Relaxed structures: Al2O3

Films of Al2O3 with (001) faces were cut to different thicknesses. Each has the bulk's composition, and bare surfaces. The in-plane lattice was held at the bulk's, and all atoms relaxed.

Al2O3 (C2/m), relaxed in PBEsol (GPAW):
{"group": "C2/m", "cell": {"a": 11.854, "b": 2.93, "c": 5.656, "beta": 104.06}, "sites": [["Al", "4i", 0.091, 0, 0.7964], ["Al", "4i", 0.1581, 0.5, 0.3176], ["O", "4i", 0.0048, 0.5, 0.7432], ["O", "4i", 0.1622, 0, 0.11], ["O", "4i", 0.1732, 0, 0.5654]]}

The (001) surface of Al2O3 (C2/m), 5.5 Å film, relaxed in PBEsol (GPAW):
10
Lattice="2.9303 0 0 -1.4652 5.9274 0 0 0 17.7483" pbc="T T F"
O 0 1.543 6.722
O 0 4.792 6.968
Al 1.465 5.838 7.282
Al 0 3.022 7.606
O 1.465 3.117 8.638
O 0 0.058 9.11
Al 1.465 0.153 10.142
Al 1.465 3.265 10.467
O 0 4.311 10.781
O 1.465 1.633 11.026

The (001) surface of Al2O3 (C2/m), 10.9 Å film, relaxed in PBEsol (GPAW):
20
Lattice="2.9303 0 0 -1.4652 5.9274 0 0 0 23.2157" pbc="T T F"
O 0 1.448 6.631
O 0 4.797 7.143
Al 0 2.954 7.453
Al 1.465 5.866 7.478
O 1.465 2.903 8.464
O 0 0.279 9.311
Al 1.465 3.271 10.167
O 0 4.204 10.369
Al 1.465 0.129 10.478
O 1.465 1.868 11.262
O 1.465 5.859 11.953
Al 0 1.671 12.738
O 0 3.522 12.846
Al 1.465 4.456 13.049
O 1.465 1.52 13.904
O 1.465 4.824 14.752
Al 1.465 1.861 15.738
Al 0 4.773 15.763
O 0 2.93 16.073
O 1.465 0.351 16.584

The (001) surface of Al2O3 (C2/m), 16.4 Å film, relaxed in PBEsol (GPAW):
30
Lattice="2.9303 0 0 -1.4652 5.9274 0 0 0 28.6832" pbc="T T F"
O 0 1.446 6.632
O 0 4.798 7.14
Al 0 2.956 7.445
Al 1.465 5.865 7.482
O 1.465 2.908 8.455
O 0 0.264 9.317
Al 1.465 3.29 10.153
O 0 4.19 10.384
Al 1.465 0.102 10.493
O 1.465 1.884 11.241
O 1.465 5.845 11.936
Al 0 1.701 12.63
O 0 3.566 12.941
Al 1.465 4.544 13.199
O 1.465 1.389 13.761
O 1.465 4.962 14.922
Al 1.465 1.807 15.484
O 0 2.784 15.742
Al 0 4.65 16.053
O 1.465 0.506 16.747
O 1.465 4.467 17.442
Al 0 0.321 18.19
O 0 2.161 18.299
Al 1.465 3.061 18.53
O 1.465 0.159 19.366
O 1.465 3.442 20.228
Al 1.465 0.486 21.201
Al 0 3.395 21.238
O 0 1.553 21.543
O 0 4.905 22.051

The (001) surface of Al2O3 (C2/m), 21.9 Å film, relaxed in PBEsol (GPAW):
40
Lattice="2.9303 0 0 -1.4652 5.9274 0 0 0 34.1506" pbc="T T F"
O 0 1.445 6.622
O 0 4.797 7.129
Al 0 2.955 7.434
Al 1.465 5.864 7.472
O 1.465 2.909 8.444
O 0 0.261 9.308
Al 1.465 3.29 10.142
O 0 4.188 10.375
Al 1.465 0.099 10.485
O 1.465 1.883 11.228
O 1.465 5.844 11.928
Al 0 1.702 12.614
O 0 3.567 12.935
Al 1.465 4.546 13.199
O 1.465 1.388 13.744
O 1.465 4.948 14.926
Al 1.465 1.819 15.46
O 0 2.768 15.744
Al 0 4.618 16.066
O 1.465 0.523 16.722
O 1.465 4.452 17.429
Al 0 0.357 18.085
O 0 2.207 18.406
Al 1.465 3.156 18.69
O 1.465 0.026 19.224
O 1.465 3.587 20.407
Al 1.465 0.429 20.952
O 0 1.407 21.216
Al 0 3.273 21.536
O 0 5.059 22.223
O 1.465 3.092 22.922
Al 1.465 4.876 23.666
O 0 0.787 23.775
Al 1.465 1.685 24.009
O 0 4.714 24.843
O 1.465 2.066 25.707
Al 0 2.019 26.717
Al 0 5.038 26.679
O 0 0.178 27.022
O 0 3.53 27.529
